Relaxed structures: Fe3Pt2Ni

Films of Fe3Pt2Ni with (100) faces were cut to different thicknesses. Each has the bulk's composition, and bare surfaces. Indices refer to the conventional cell of the ordered crystal (C2/m). The in-plane lattice was held at the bulk's, and all atoms relaxed.

The (100) surface of Fe3Pt2Ni (C2/m), 6.4 Å film, spin-polarized, relaxed in PBEsol:
6
Lattice="2.6454 0 0 0 4.4989 0 0 0 17.1547" pbc="T T F"
Pt 0 4.414 6.502
Fe 1.323 2.166 6.586
Fe 1.323 0.645 8.577
Ni 0 2.894 8.577
Fe 1.323 3.622 10.569
Pt 0 1.374 10.653

The (100) surface of Fe3Pt2Ni (C2/m), 6.4 Å film, spin-polarized, relaxed in r2SCAN:
6
Lattice="2.6817 0 0 0 4.5254 0 0 0 17.1547" pbc="T T F"
Pt 0 4.431 6.484
Fe 1.341 2.178 6.565
Fe 1.341 0.649 8.577
Ni 0 2.911 8.577
Fe 1.341 3.645 10.59
Pt 0 1.392 10.671

The (100) surface of Fe3Pt2Ni (C2/m), 12.8 Å film, spin-polarized, relaxed in PBEsol:
12
Lattice="2.6454 0 0 0 4.4989 0 0 0 23.5655" pbc="T T F"
Pt 0 4.385 6.504
Fe 1.323 2.137 6.597
Fe 1.323 0.62 8.571
Ni 0 2.873 8.576
Fe 1.323 3.624 10.627
Pt 0 1.395 10.652
Pt 1.323 0.54 12.913
Fe 0 2.81 12.938
Fe 0 1.315 14.994
Ni 1.323 3.561 14.99
Fe 0 4.297 16.968
Pt 1.323 2.049 17.062

The (100) surface of Fe3Pt2Ni (C2/m), 19.2 Å film, spin-polarized, relaxed in PBEsol:
18
Lattice="2.6454 0 0 0 4.4989 0 0 0 29.9763" pbc="T T F"
Pt 0 4.389 6.499
Fe 1.323 2.142 6.588
Fe 1.323 0.626 8.569
Ni 0 2.874 8.57
Fe 1.323 3.632 10.62
Pt 0 1.405 10.654
Pt 1.323 0.52 12.911
Fe 0 2.789 12.95
Fe 0 1.29 14.988
Ni 1.323 3.539 14.988
Fe 0 4.29 17.026
Pt 1.323 2.06 17.065
Pt 0 1.175 19.322
Fe 1.323 3.446 19.356
Fe 1.323 1.954 21.407
Ni 0 4.205 21.406
Fe 1.323 0.437 23.388
Pt 0 2.689 23.477

The (100) surface of Fe3Pt2Ni (C2/m), 19.2 Å film, spin-polarized, relaxed in r2SCAN:
18
Lattice="2.6817 0 0 0 4.5254 0 0 0 29.9763" pbc="T T F"
Pt 0 0.005 6.381
Fe 1.341 2.277 6.455
Ni 0 2.981 8.449
Fe 1.341 0.743 8.479
Fe 1.341 3.775 10.511
Pt 0 1.537 10.598
Pt 1.341 0.508 12.864
Fe 0 2.793 12.954
Fe 0 1.298 14.988
Ni 1.341 3.56 14.988
Fe 0 4.328 17.022
Pt 1.341 2.087 17.113
Pt 0 1.058 19.378
Fe 1.341 3.346 19.466
Fe 1.341 1.852 21.498
Ni 0 4.14 21.527
Fe 1.341 0.318 23.521
Pt 0 2.59 23.595
